Relaxed structures: SnO2

Films of SnO2 with (0001) faces were cut to different thicknesses. Each has the bulk's composition, and bare surfaces. The in-plane lattice was held at the bulk's, and all atoms relaxed.

The (0001) surface of SnO2 (P3121), 6.4 Å film, relaxed in PBE:
9
Lattice="5.4816 0 0 -2.7408 4.7472 0 0 0 18.3203" pbc="T T F"
O -1.894 3.94 7.663
O 3.655 0.519 8.03
O 0.781 1.879 8.235
Sn 1.971 3.366 8.639
Sn 1.937 0 9.16
Sn -0.769 1.381 9.681
O 3.521 2.868 10.086
O 0.914 4.228 10.29
O 0.847 0.807 10.657

The (0001) surface of SnO2 (P3121), 8.5 Å film, relaxed in PBE:
12
Lattice="5.4816 0 0 -2.7408 4.7472 0 0 0 20.4481" pbc="T T F"
O -1.092 3.082 7.179
Sn 2.717 2.574 8.025
O 1.51 4.11 7.958
O 1.598 1.046 8.434
Sn -0.264 4.037 8.814
O 3.799 2.819 9.801
O 0.542 4.7 10.647
Sn 3.628 1.789 11.634
O 0.107 1.907 12.014
Sn 0.871 3.64 12.423
O 2.804 3.363 12.49
O 3.215 0.595 13.269

The (0001) surface of SnO2 (P3121), 10.6 Å film, relaxed in PBE:
15
Lattice="5.4816 0 0 -2.7408 4.7472 0 0 0 22.5759" pbc="T T F"
O -0.745 3.82 7.205
O 4.603 0.141 7.987
Sn 3.031 3.325 7.996
O 1.926 1.781 8.359
Sn 2.812 0.038 8.836
O -1.365 3.51 9.799
O 3.436 0.475 10.713
Sn -1.243 2.153 11.288
O 0.612 2.009 11.863
O 3.125 2.937 12.777
Sn 1.302 2.331 13.74
O 0.235 3.969 14.217
O 0.317 0.832 14.588
Sn -1.654 3.785 14.58
O 2.546 2.555 15.371

The (0001) surface of SnO2 (P3121), 12.8 Å film, relaxed in PBE:
18
Lattice="5.4816 0 0 -2.7408 4.7472 0 0 0 24.7037" pbc="T T F"
O -1.266 2.903 7.44
Sn 2.541 2.343 8.251
O 1.33 3.884 8.304
O 1.453 0.817 8.759
Sn -0.444 3.792 9.151
O 3.605 2.562 10.016
O 0.314 4.399 11.073
Sn 3.479 1.506 11.808
O -0.049 1.654 12.036
O 2.691 3.094 12.667
Sn 0.739 3.242 12.896
O 3.055 0.348 13.631
O 0.864 2.186 14.687
Sn 2.297 0.955 15.553
O -1.288 3.93 15.944
O 4.071 0.863 16.399
Sn -0.2 2.404 16.453
O 1.475 1.844 17.264
